Relaxed structures: ScIn2S4

In ScIn2S4, every S atom was replaced by Se or Te. Each began in the structure of ScIn2S4, and the atoms and the lattice relaxed within its symmetry.

ScIn2Se4 (Imma), relaxed in PBEsol (VASP):
{"group": "Imma", "cell": {"a": 7.985, "b": 8.016, "c": 11.562}, "sites": [["In", "4a", 0, 0, 0], ["In", "4e", 0, 0.25, 0.6235], ["Sc", "4c", 0.25, 0.25, 0.25], ["Se", "8h", 0, 0.021, 0.242], ["Se", "8i", 0.2369, 0.25, 0.0174]]}

ScIn2Te4 (Imma), relaxed in PBEsol (VASP):
{"group": "Imma", "cell": {"a": 8.538, "b": 8.591, "c": 12.494}, "sites": [["In", "4d", 0.25, 0.25, 0.75], ["In", "4e", 0, 0.25, 0.1286], ["Sc", "4b", 0, 0, 0.5], ["Te", "8h", 0, 0.0099, 0.7305], ["Te", "8i", 0.2315, 0.25, 0.5083]]}

ScIn2Se4 (Imma), held on the lattice of ScIn2S4, relaxed in r2SCAN (VASP):
{"group": "Imma", "cell": {"a": 7.654, "b": 7.732, "c": 11.054}, "sites": [["In", "4a", 0, 0, 0], ["In", "4e", 0, 0.25, 0.6268], ["Sc", "4c", 0.25, 0.25, 0.25], ["Se", "8h", 0, 0.0173, 0.2426], ["Se", "8i", 0.2416, 0.25, 0.0143]]}

ScIn2Se4 (Imma), held on the lattice of ScIn2S4, relaxed in PBEsol (VASP):
{"group": "Imma", "cell": {"a": 7.564, "b": 7.689, "c": 11.004}, "sites": [["In", "4a", 0, 0, 0], ["In", "4e", 0, 0.25, 0.6285], ["Sc", "4c", 0.25, 0.25, 0.25], ["Se", "8h", 0, 0.0184, 0.2421], ["Se", "8i", 0.2428, 0.25, 0.0159]]}
